Relaxed structures: FeB2N3

In FeB2N3, the spins of the Fe atoms were started parallel, alternating in sign from one plane of Fe to the next, or absent. Indices refer to the conventional cell of the ordered crystal (R32). The atoms, the lattice and the sizes of the moments relaxed in each state.

FeB2N3 (R32), spins ferromagnetic, relaxed in PBEsol (VASP):
{"group": "R32", "cell": {"a": 4.464, "c": 18.478}, "sites": [["B", "3a", 0, 0, 0], ["B", "3b", 0, 0, 0.5], ["B", "6c", 0, 0, 0.1668], ["Fe", "6c", 0, 0, 0.3802], ["N", "9d", 0, 0.679, 0], ["N", "9e", 0, 0.3384, 0.5]]}

FeB2N3 (started in R32), spins alternating (10-10) planes, relaxed in PBEsol (VASP):
{"group": "P2", "cell": {"a": 6.497, "b": 4.459, "c": 7.708, "beta": 110.44}, "sites": [["B", "1a", 0, 0.1768, 0], ["B", "1b", 0, 0.6767, 0.5], ["B", "1c", 0.5, 0.3323, 0], ["B", "1d", 0.5, 0.8323, 0.5], ["B", "2e", 0.4966, 0.3427, 0.3289], ["B", "2e", 0.4966, 0.8427, 0.8289], ["Fe", "2e", 0.1359, 0.1348, 0.3849], ["Fe", "2e", 0.1362, 0.6349, 0.8851], ["N", "1a", 0, 0.8556, 0], ["N", "1b", 0, 0.3555, 0.5], ["N", "1c", 0.5, 0.6732, 0], ["N", "1d", 0.5, 0.1732, 0.5], ["N", "2e", 0.0541, 0.3312, 0.1738], ["N", "2e", 0.0544, 0.8311, 0.674], ["N", "2e", 0.4961, 0.6724, 0.332], ["N", "2e", 0.4962, 0.1724, 0.832]]}

FeB2N3 (R32), no spin, relaxed in PBEsol (VASP):
{"group": "R32", "cell": {"a": 4.469, "c": 18.274}, "sites": [["B", "3a", 0, 0, 0], ["B", "3b", 0, 0, 0.5], ["B", "6c", 0, 0, 0.1669], ["Fe", "6c", 0, 0, 0.3801], ["N", "9d", 0, 0.6791, 0], ["N", "9e", 0, 0.3389, 0.5]]}
